Crystal record: Sr2SeSO2 (R3m)

This crystal was built from MgSO (R3m; itself made from MgO2 by substitution) by making a 1 + 1 superlattice of S and Se (0001) planes (on the ordered crystal's own axes), then replacing Mg by Sr.

Method
PBEsol: plane-wave DFT (VASP), gave the structure
SevenNet-l3i5: machine-learned potential, relaxed for itself
r2SCAN: meta-GGA DFT (VASP), at the PBEsol geometry
PW91: plane-wave DFT (GPAW), at the PBEsol geometry

Computing times, on virtual CPUs of a shared server
Method | k-points | One run
PBEsol (VASP) | 7×7×7 | not given
PW91 (GPAW) | 7×7×7 | 10 min on 2 CPUs
r2SCAN (VASP) | 7×7×7 | not given
SevenNet-l3i5 | n/a | under 1 s on 1 CPU
One run is the wall time to compute the 6-atom cell from scratch, at fixed geometry with those k-points, plus any analysis of its bands, orbitals and charges, which differs between methods.

A machine-learned potential finds that this structure, once disturbed, distorts and gains at least 16 meV per atom. The formation energy's elemental references include the S8 molecule.

Structure
data_Sr2SeSO2
_symmetry_space_group_name_H-M 'R3m'
_symmetry_Int_Tables_number 160
_cell_length_a 4.248
_cell_length_b 4.248
_cell_length_c 24.476
_cell_angle_alpha 90
_cell_angle_beta 90
_cell_angle_gamma 120
loop_
_atom_site_label
_atom_site_fract_x
_atom_site_fract_y
_atom_site_fract_z
O1 0 0 0.2002
O2 0 0 0.7043
Sr1 0 0 0.5197
Sr2 0 0 0.0253
Se1 0 0 0.2764
S1 0 0 0.7742

Properties
Property | Method and value
Band gap (eV) | PBEsol gives 0.48, r2SCAN gives 0.89, PW91 gives 0.60
Formation energy (eV/atom) | PBEsol gives −1.757, SevenNet-l3i5 gives −1.676
Volume per atom (Å³) | PBEsol gives 21.25, SevenNet-l3i5 gives 24.25
Bulk modulus (GPa) | SevenNet-l3i5 gives 40
Harmonic-mean electron mass (m_e) | PBEsol gives 0.613, r2SCAN gives 0.666
Harmonic-mean hole mass (m_e) | PBEsol gives 0.90, r2SCAN gives 0.97

In PBEsol the gap is direct; the valence edge is mainly Se p and O p.

Stability
At 0 K, SevenNet-l3i5 finds no imaginary vibration in a supercell of 24 atoms.